Relaxed structures: InFeO3

In InFeO3, every In atom was replaced by Al, Sc or Ga. Each began in the structure of InFeO3, and the atoms and the lattice relaxed within its symmetry.

AlFeO3 (R3c), spin-polarized, not the ground state, relaxed in r2SCAN (VASP):
{"group": "R3c", "cell": {"a": 4.928, "c": 13.21}, "sites": [["Al", "6a", 0, 0, 0.3497], ["Fe", "6a", 0, 0, 0.1374], ["O", "18b", 0.0446, 0.3493, 0.421]]}

AlFeO3 (R3c), spin-polarized, not the ground state, relaxed in LDA (CP2K):
{"group": "R3c", "cell": {"a": 4.889, "c": 13.062}, "sites": [["Al", "6a", 0, 0, 0.1504], ["Fe", "6a", 0, 0, 0.3642], ["O", "18b", 0.0163, 0.3776, 0.9118]]}

GaFeO3 (R3c), spin-polarized, not the ground state, relaxed in r2SCAN (VASP):
{"group": "R3c", "cell": {"a": 5.042, "c": 13.59}, "sites": [["Fe", "6a", 0, 0, 0.359], ["Ga", "6a", 0, 0, 0.1465], ["O", "18b", 0.0084, 0.3087, 0.2482]]}

GaFeO3 (R3c), held on the lattice of InFeO3, spin-polarized, relaxed in r2SCAN (VASP):
{"group": "R3c", "cell": {"a": 5.304, "c": 14.131}, "sites": [["Fe", "6a", 0, 0, 0.36], ["Ga", "6a", 0, 0, 0.1453], ["O", "18b", 0.0056, 0.3088, 0.2482]]}

GaFeO3 (R3c), held on the lattice of InFeO3, spin-polarized, relaxed in PBEsol (VASP):
{"group": "R3c", "cell": {"a": 5.231, "c": 13.507}, "sites": [["Fe", "6a", 0, 0, 0.3631], ["Ga", "6a", 0, 0, 0.1451], ["O", "18b", 0.0069, 0.3088, 0.2473]]}
